Relaxed structures: Ge4SSeTe2

Biaxial strain was applied to Ge4SSeTe2 in the (001) plane. Positive strain is tensile. Indices refer to the conventional cell of the ordered crystal (Pm). The atoms and the rest of the lattice relaxed, so that the only stress is the imposed one.

Ge4SSeTe2 (Pm), relaxed in r2SCAN+rVV10 (VASP):
{"group": "Pm", "cell": {"a": 4.641, "b": 3.927, "c": 11.153, "beta": 90.47}, "sites": [["Ge", "1a", 0.6304, 0, 0.6256], ["Ge", "1a", 0.9113, 0, 0.1213], ["Ge", "1b", 0.1004, 0.5, 0.8634], ["Ge", "1b", 0.4174, 0.5, 0.3841], ["S", "1b", 0.958, 0.5, 0.6566], ["Se", "1a", 0.4628, 0, 0.843], ["Te", "1a", 0.0125, 0, 0.3653], ["Te", "1b", 0.5073, 0.5, 0.1407]]}

Ge4SSeTe2 (Pm), relaxed in optB88-vdW (SIESTA):
{"group": "Pm", "cell": {"a": 4.652, "b": 4.072, "c": 11.478, "beta": 90.69}, "sites": [["Ge", "1a", 0.636, 0, 0.6279], ["Ge", "1a", 0.9001, 0, 0.1206], ["Ge", "1b", 0.1077, 0.5, 0.8616], ["Ge", "1b", 0.4093, 0.5, 0.3844], ["S", "1b", 0.9789, 0.5, 0.6522], ["Se", "1a", 0.4835, 0, 0.8475], ["Te", "1a", 0.9963, 0, 0.3647], ["Te", "1b", 0.4883, 0.5, 0.141]]}

Ge4SSeTe2 (Pm), -0.8% biaxial strain in the (001) plane, relaxed in r2SCAN+rVV10 (VASP):
{"group": "Pm", "cell": {"a": 4.602, "b": 3.896, "c": 11.202, "beta": 90.45}, "sites": [["Ge", "1a", 0.6283, 0, 0.6258], ["Ge", "1a", 0.914, 0, 0.1228], ["Ge", "1b", 0.0983, 0.5, 0.8635], ["Ge", "1b", 0.4199, 0.5, 0.3825], ["S", "1b", 0.9601, 0.5, 0.6567], ["Se", "1a", 0.4649, 0, 0.843], ["Te", "1a", 0.0098, 0, 0.3659], ["Te", "1b", 0.5048, 0.5, 0.1398]]}

Ge4SSeTe2 (Pm), -0.8% biaxial strain in the (001) plane, relaxed in rev-vdW-DF2 (Quantum ESPRESSO):
{"group": "Pm", "cell": {"a": 4.482, "b": 3.967, "c": 11.191, "beta": 90.54}, "sites": [["Ge", "1a", 0.6308, 0, 0.626], ["Ge", "1a", 0.91, 0, 0.1173], ["Ge", "1b", 0.0988, 0.5, 0.8637], ["Ge", "1b", 0.4186, 0.5, 0.3869], ["S", "1b", 0.9782, 0.5, 0.6524], ["Se", "1a", 0.4825, 0, 0.8486], ["Te", "1a", 0.9941, 0, 0.3646], ["Te", "1b", 0.4869, 0.5, 0.1405]]}

Ge4SSeTe2 (Pm), -0.8% biaxial strain in the (001) plane, relaxed in optB88-vdW (SIESTA):
{"group": "Pm", "cell": {"a": 4.613, "b": 4.04, "c": 11.529, "beta": 90.63}, "sites": [["Ge", "1a", 0.632, 0, 0.6283], ["Ge", "1a", 0.9048, 0, 0.1227], ["Ge", "1b", 0.1039, 0.5, 0.8618], ["Ge", "1b", 0.4137, 0.5, 0.3818], ["S", "1b", 0.9799, 0.5, 0.6526], ["Se", "1a", 0.4845, 0, 0.8477], ["Te", "1a", 0.9945, 0, 0.3658], ["Te", "1b", 0.4866, 0.5, 0.1393]]}

Ge4SSeTe2 (Pm), -1.6% biaxial strain in the (001) plane, relaxed in r2SCAN+rVV10 (VASP):
{"group": "Pm", "cell": {"a": 4.565, "b": 3.865, "c": 11.242, "beta": 90.43}, "sites": [["Ge", "1a", 0.6275, 0, 0.6257], ["Ge", "1a", 0.9154, 0, 0.1238], ["Ge", "1b", 0.0973, 0.5, 0.8639], ["Ge", "1b", 0.4213, 0.5, 0.3813], ["S", "1b", 0.9631, 0.5, 0.657], ["Se", "1a", 0.4678, 0, 0.843], ["Te", "1a", 0.0064, 0, 0.3665], ["Te", "1b", 0.5013, 0.5, 0.139]]}

Ge4SSeTe2 (Pm), -1.6% biaxial strain in the (001) plane, relaxed in rev-vdW-DF2 (Quantum ESPRESSO):
{"group": "Pm", "cell": {"a": 4.446, "b": 3.935, "c": 11.212, "beta": 90.56}, "sites": [["Ge", "1a", 0.6315, 0, 0.6257], ["Ge", "1a", 0.9086, 0, 0.1171], ["Ge", "1b", 0.0964, 0.5, 0.8643], ["Ge", "1b", 0.4222, 0.5, 0.3865], ["S", "1b", 0.9824, 0.5, 0.6526], ["Se", "1a", 0.4849, 0, 0.8488], ["Te", "1a", 0.9921, 0, 0.3648], ["Te", "1b", 0.4818, 0.5, 0.1403]]}

Ge4SSeTe2 (Pm), -1.6% biaxial strain in the (001) plane, relaxed in optB88-vdW (SIESTA):
{"group": "Pm", "cell": {"a": 4.576, "b": 4.008, "c": 11.575, "beta": 90.67}, "sites": [["Ge", "1a", 0.6286, 0, 0.6282], ["Ge", "1a", 0.9078, 0, 0.1249], ["Ge", "1b", 0.1013, 0.5, 0.862], ["Ge", "1b", 0.4172, 0.5, 0.3795], ["S", "1b", 0.981, 0.5, 0.653], ["Se", "1a", 0.486, 0, 0.8473], ["Te", "1a", 0.9933, 0, 0.3673], ["Te", "1b", 0.4848, 0.5, 0.1377]]}

Ge4SSeTe2 (Pm), -2.4% biaxial strain in the (001) plane, relaxed in r2SCAN+rVV10 (VASP):
{"group": "Pm", "cell": {"a": 4.528, "b": 3.833, "c": 11.299, "beta": 90.39}, "sites": [["Ge", "1a", 0.626, 0, 0.6261], ["Ge", "1a", 0.9183, 0, 0.1262], ["Ge", "1b", 0.0948, 0.5, 0.8641], ["Ge", "1b", 0.4239, 0.5, 0.3782], ["S", "1b", 0.9656, 0.5, 0.6575], ["Se", "1a", 0.4696, 0, 0.843], ["Te", "1a", 0.0034, 0, 0.3677], ["Te", "1b", 0.4985, 0.5, 0.1372]]}

Ge4SSeTe2 (Pm), -2.4% biaxial strain in the (001) plane, relaxed in rev-vdW-DF2 (Quantum ESPRESSO):
{"group": "Pm", "cell": {"a": 4.409, "b": 3.903, "c": 11.237, "beta": 90.56}, "sites": [["Ge", "1a", 0.6309, 0, 0.6256], ["Ge", "1a", 0.909, 0, 0.1168], ["Ge", "1b", 0.0961, 0.5, 0.8648], ["Ge", "1b", 0.4227, 0.5, 0.3864], ["S", "1b", 0.9862, 0.5, 0.6528], ["Se", "1a", 0.4889, 0, 0.8489], ["Te", "1a", 0.9883, 0, 0.3647], ["Te", "1b", 0.4779, 0.5, 0.1401]]}

Ge4SSeTe2 (Pm), -2.4% biaxial strain in the (001) plane, relaxed in optB88-vdW (SIESTA):
{"group": "Pm", "cell": {"a": 4.538, "b": 3.975, "c": 11.74, "beta": 90.65}, "sites": [["Ge", "1a", 0.6189, 0, 0.6305], ["Ge", "1a", 0.9188, 0, 0.134], ["Ge", "1b", 0.0913, 0.5, 0.8606], ["Ge", "1b", 0.4266, 0.5, 0.3698], ["S", "1b", 0.9772, 0.5, 0.6541], ["Se", "1a", 0.4824, 0, 0.8468], ["Te", "1a", 0.9962, 0, 0.3724], ["Te", "1b", 0.4886, 0.5, 0.1317]]}

Ge4SSeTe2 (Pm), -2.4% biaxial strain in the (001) plane, other dimensions held, relaxed in r2SCAN+rVV10 (VASP):
{"group": "Pm", "cell": {"a": 4.528, "b": 3.833, "c": 11.152, "beta": 90.44}, "sites": [["Ge", "1a", 0.6272, 0, 0.6239], ["Ge", "1a", 0.9164, 0, 0.1217], ["Ge", "1b", 0.096, 0.5, 0.8655], ["Ge", "1b", 0.4226, 0.5, 0.3833], ["S", "1b", 0.9657, 0.5, 0.6564], ["Se", "1a", 0.4698, 0, 0.8435], ["Te", "1a", 0.0038, 0, 0.3667], ["Te", "1b", 0.4984, 0.5, 0.1389]]}

Ge4SSeTe2 (Pm), -2.4% biaxial strain in the (001) plane, other dimensions held, relaxed in rev-vdW-DF2 (Quantum ESPRESSO):
{"group": "Pm", "cell": {"a": 4.409, "b": 3.903, "c": 11.16, "beta": 90.52}, "sites": [["Ge", "1a", 0.6307, 0, 0.6244], ["Ge", "1a", 0.9097, 0, 0.1153], ["Ge", "1b", 0.095, 0.5, 0.8655], ["Ge", "1b", 0.4234, 0.5, 0.3882], ["S", "1b", 0.9851, 0.5, 0.6524], ["Se", "1a", 0.4872, 0, 0.8491], ["Te", "1a", 0.9897, 0, 0.3646], ["Te", "1b", 0.4792, 0.5, 0.1405]]}

Ge4SSeTe2 (Pm), -2.4% biaxial strain in the (001) plane, other dimensions held, relaxed in optB88-vdW (SIESTA):
{"group": "Pm", "cell": {"a": 4.538, "b": 3.975, "c": 11.481, "beta": 90.67}, "sites": [["Ge", "1a", 0.6305, 0, 0.6267], ["Ge", "1a", 0.9057, 0, 0.1208], ["Ge", "1b", 0.1017, 0.5, 0.863], ["Ge", "1b", 0.4154, 0.5, 0.3837], ["S", "1b", 0.9868, 0.5, 0.6518], ["Se", "1a", 0.4912, 0, 0.8484], ["Te", "1a", 0.9887, 0, 0.3661], ["Te", "1b", 0.4801, 0.5, 0.1394]]}
